Relaxed structures: BeGeN2

Films of BeGeN2 with (110) faces were cut to different thicknesses. Each has the bulk's composition, and bare surfaces. Indices refer to the conventional cell of the ordered crystal (I-42d). The in-plane lattice was held at the bulk's, and all atoms relaxed.

The (110) surface of BeGeN2 (I-42d), 4.4 Å film, relaxed in HSE06:
12
Lattice="5.1374 -0.0007 0 -1.7579 4.8273 0 0 0 16.071" pbc="T T F"
N 4.231 0.696 6.53
N 0.691 2.98 6.545
Be -0.765 2.323 6.732
Ge 0.903 4.694 6.719
Ge 5.115 0.015 8.036
Be 1.65 2.441 8.036
N 3.293 3.005 7.995
N 1.682 0.704 8.076
Be 0.935 4.751 9.339
Ge -0.723 2.372 9.352
N 4.172 0.613 9.542
N 0.815 3.158 9.526

The (110) surface of BeGeN2 (I-42d), 4.4 Å film, relaxed in PBEsol:
12
Lattice="5.1468 0 0 -1.7604 4.8364 0 0 0 16.071" pbc="T T F"
N 4.246 0.701 6.512
N 0.7 2.975 6.541
Be -0.771 2.33 6.734
Ge 0.905 4.702 6.712
Ge 5.121 0.018 8.036
Be 1.645 2.452 8.036
N 3.291 3.007 7.983
N 1.687 0.715 8.088
Be 0.934 4.764 9.337
Ge -0.722 2.378 9.359
N 0.83 3.162 9.53
N 4.18 0.607 9.559

The (110) surface of BeGeN2 (I-42d), 4.4 Å film, relaxed in r2SCAN:
12
Lattice="5.1466 0.0022 0 -1.7583 4.8369 0 0 0 16.071" pbc="T T F"
N 4.241 0.703 6.524
N 0.699 2.989 6.543
Be -0.762 2.329 6.728
Ge 0.905 4.709 6.702
Ge 5.122 0.019 8.036
Be 1.657 2.446 8.036
N 3.3 3.014 7.995
N 1.685 0.708 8.076
Be 0.939 4.758 9.343
Ge -0.727 2.378 9.369
N 4.178 0.614 9.547
N 0.819 3.16 9.528

The (110) surface of BeGeN2 (I-42d), 5.9 Å film, relaxed in HSE06:
16
Lattice="5.1374 -0.0007 0 -1.7579 4.8273 0 0 0 17.5471" pbc="T T F"
N 4.227 0.712 6.55
N 0.724 2.984 6.578
Be -0.735 2.334 6.792
Ge 0.91 4.701 6.766
Be 1.704 2.42 7.859
Ge 5.117 0.02 8.002
N 1.672 0.722 8.031
N 3.346 2.998 7.96
Ge 4.238 2.434 9.545
N 0.794 3.135 9.516
N 4.225 0.585 9.587
Be 2.583 0.007 9.688
Ge 1.789 2.288 10.781
Be -1.614 4.748 10.755
N 1.603 0.571 10.969
N 3.348 3.126 10.997

The (110) surface of BeGeN2 (I-42d), 5.9 Å film, relaxed in PBEsol:
16
Lattice="5.1468 0 0 -1.7604 4.8364 0 0 0 17.5471" pbc="T T F"
N 4.247 0.715 6.535
N 0.729 2.98 6.577
Be -0.741 2.339 6.79
Ge 0.913 4.711 6.761
Be 1.696 2.437 7.889
Ge 5.127 0.02 8.003
N 3.344 2.999 7.952
N 1.685 0.727 8.057
Ge 4.247 2.438 9.544
N 0.805 3.145 9.49
N 4.224 0.58 9.595
Be 2.576 0.019 9.658
Ge 1.793 2.293 10.786
Be -1.621 4.758 10.757
N 1.609 0.562 10.97
N 3.367 3.133 11.012

The (110) surface of BeGeN2 (I-42d), 5.9 Å film, relaxed in r2SCAN:
16
Lattice="5.1466 0.0022 0 -1.7583 4.8369 0 0 0 17.5471" pbc="T T F"
N 4.236 0.716 6.543
N 0.73 2.991 6.575
Be -0.734 2.339 6.784
Ge 0.909 4.715 6.751
Be 1.715 2.425 7.849
Ge 5.124 0.021 7.998
N 1.673 0.726 8.027
N 3.353 3.005 7.956
Ge 4.245 2.44 9.549
N 0.794 3.145 9.52
N 4.232 0.587 9.591
Be 2.594 0.007 9.698
Ge 1.788 2.297 10.796
Be -1.613 4.758 10.763
N 1.609 0.572 10.972
N 3.356 3.135 11.005

The (110) surface of BeGeN2 (I-42d), 7.4 Å film, relaxed in HSE06:
20
Lattice="5.1374 -0.0007 0 -1.7579 4.8273 0 0 0 19.0231" pbc="T T F"
N 4.236 0.697 6.55
N 0.719 2.964 6.571
Be -0.744 2.323 6.787
Ge 0.923 4.676 6.752
Ge 5.119 0.013 8.021
Be 1.666 2.424 7.958
N 3.334 2.992 7.97
N 1.692 0.686 8.065
Be 2.556 0.009 9.512
Ge 4.234 2.43 9.512
N 0.838 3.077 9.455
N 4.222 0.573 9.568
N 1.624 0.588 10.958
Ge 1.671 2.426 11.002
Be 5.119 0.018 11.065
N 3.398 3.084 11.053
Be -0.747 2.318 12.236
Ge 0.991 4.773 12.271
N 4.288 0.723 12.452
N 0.725 3.021 12.473

The (110) surface of BeGeN2 (I-42d), 7.4 Å film, relaxed in PBEsol:
20
Lattice="5.1468 0 0 -1.7604 4.8364 0 0 0 19.0231" pbc="T T F"
N 4.252 0.7 6.532
N 0.727 2.959 6.564
Ge 0.924 4.684 6.745
Be -0.747 2.327 6.783
Ge 5.126 0.014 8.019
Be 1.667 2.434 7.959
N 3.334 2.993 7.96
N 1.697 0.697 8.073
N 0.844 3.09 9.445
Be 2.558 0.011 9.512
Ge 4.242 2.435 9.512
N 4.225 0.569 9.578
N 1.618 0.585 10.95
Ge 1.673 2.433 11.004
Be 5.123 0.019 11.064
N 3.408 3.098 11.063
Be -0.749 2.325 12.24
Ge 0.994 4.784 12.278
N 4.308 0.723 12.459
N 0.729 3.019 12.491

The (110) surface of BeGeN2 (I-42d), 7.4 Å film, relaxed in r2SCAN:
20
Lattice="5.1466 0.0022 0 -1.7583 4.8369 0 0 0 19.0231" pbc="T T F"
N 4.246 0.703 6.54
N 0.726 2.971 6.565
Ge 0.925 4.691 6.735
Be -0.743 2.329 6.776
Ge 5.127 0.016 8.016
Be 1.673 2.432 7.954
N 3.342 3 7.965
N 1.695 0.691 8.062
Be 2.562 0.009 9.512
Ge 4.243 2.438 9.512
N 0.841 3.085 9.454
N 4.229 0.576 9.569
N 1.624 0.59 10.961
Ge 1.675 2.433 11.007
Be 5.127 0.017 11.069
N 3.406 3.092 11.058
Be -0.749 2.321 12.247
Ge 0.991 4.785 12.288
N 4.297 0.723 12.458
N 0.728 3.026 12.483

The (110) surface of BeGeN2 (I-42d), 8.9 Å film, relaxed in HSE06:
24
Lattice="5.1374 -0.0007 0 -1.7579 4.8273 0 0 0 20.4991" pbc="T T F"
N 4.246 0.702 6.554
N 0.728 2.969 6.577
Be -0.734 2.327 6.791
Ge 0.932 4.683 6.757
Ge -0.003 0.014 8.015
Be 1.677 2.427 7.951
N 3.343 2.994 7.97
N 1.702 0.694 8.061
Be 2.563 0.018 9.541
Ge 4.234 2.434 9.524
N 0.833 3.086 9.461
N 4.237 0.577 9.569
N 1.669 0.578 10.93
Be -0.005 0.018 10.958
Ge 1.666 2.434 10.976
N 3.401 3.086 11.038
N 4.271 0.694 12.439
Ge 2.565 0.014 12.484
Be 4.246 2.427 12.548
N 0.774 2.994 12.53
Be 1.834 2.327 13.708
Ge -1.637 4.683 13.743
N 1.677 0.702 13.945
N 3.297 2.969 13.922

The (110) surface of BeGeN2 (I-42d), 8.9 Å film, relaxed in PBEsol:
24
Lattice="5.1468 0 0 -1.7604 4.8364 0 0 0 20.4991" pbc="T T F"
N 4.262 0.705 6.535
N 0.736 2.965 6.569
Ge 0.933 4.691 6.748
Be -0.737 2.332 6.786
Ge -0.005 0.015 8.012
Be 1.679 2.437 7.953
N 3.344 2.995 7.958
N 1.708 0.704 8.068
Be 2.566 0.02 9.536
Ge 4.242 2.439 9.522
N 0.84 3.098 9.45
N 4.238 0.574 9.576
N 1.665 0.574 10.923
Be -0.007 0.02 10.963
Ge 1.669 2.439 10.977
N 3.413 3.098 11.049
N 4.281 0.704 12.431
Ge 2.568 0.015 12.488
Be 4.252 2.437 12.546
N 0.77 2.995 12.541
Be 1.836 2.332 13.713
Ge -1.64 4.691 13.752
N 3.31 2.965 13.93
N 1.689 0.705 13.964

The (110) surface of BeGeN2 (I-42d), 8.9 Å film, relaxed in r2SCAN:
24
Lattice="5.1466 0.0022 0 -1.7583 4.8369 0 0 0 20.4991" pbc="T T F"
N 4.255 0.706 6.544
N 0.735 2.976 6.569
Ge 0.932 4.696 6.738
Be -0.734 2.333 6.779
Be 1.684 2.434 7.945
Ge 5.141 0.015 8.008
N 3.351 3.001 7.962
N 1.704 0.698 8.056
Be 2.568 0.018 9.54
Ge 4.243 2.441 9.522
N 0.836 3.093 9.458
N 4.244 0.58 9.569
N 1.67 0.579 10.93
Be -0.005 0.017 10.959
Ge 1.67 2.44 10.977
N 3.409 3.095 11.041
N 4.277 0.699 12.443
Ge 2.568 0.014 12.491
N 0.778 3 12.537
Be 4.258 2.435 12.554
Be 1.84 2.334 13.72
Ge -1.641 4.695 13.761
N 3.308 2.977 13.93
N 1.682 0.705 13.956
